Relaxed structures: Li2Ag5

Films of Li2Ag5 were cut with (001) or (100) faces. Each has the bulk's composition, and bare surfaces. Indices refer to the conventional cell of the ordered crystal (C2/m). On the cubic axes of the simpler crystal in which Li and Ag aren't told apart, (001) is of the type {311} and (100) is of the type {221}. The in-plane lattice was held at the bulk's, and all atoms relaxed.

Li2Ag5 (C2/m), relaxed in PBE (VASP):
{"group": "C2/m", "cell": {"a": 9.716, "b": 2.978, "c": 8.245, "beta": 93.18}, "sites": [["Ag", "2b", 0, 0.5, 0], ["Ag", "4i", 0.0701, 0, 0.3014], ["Ag", "4i", 0.2156, 0, 0.8493], ["Li", "4i", 0.1414, 0.5, 0.5775]]}

The (001) surface of Li2Ag5 (C2/m), 8.6 Å film, relaxed in PBE (VASP):
7
Lattice="2.9786 0 0 -1.4893 4.8564 0 0 0 20.2268" pbc="T T F"
Li 0 4.033 6.655
Ag 0 1.359 7.62
Ag 1.489 3.534 8.86
Ag 1.489 0.863 10.113
Ag 0 3.049 11.367
Ag 0 0.367 12.607
Li 1.489 2.549 13.572

The (100) surface of Li2Ag5 (C2/m), 9.6 Å film, relaxed in PBE (VASP):
14
Lattice="2.9786 0 0 0 8.2411 0 0 0 21.9159" pbc="T T F"
Ag 1.489 0.594 6.549
Li 0 2.934 7.004
Ag 1.489 5.126 7.893
Ag 0 7.506 8.557
Ag 1.489 1.904 9.133
Li 0 4.102 9.889
Ag 1.489 6.293 10.719
Ag 0 0.556 11.197
Li 1.489 2.747 12.027
Ag 0 4.945 12.782
Ag 1.489 7.584 13.359
Ag 0 1.723 14.023
Li 1.489 3.915 14.912
Ag 0 6.255 15.366
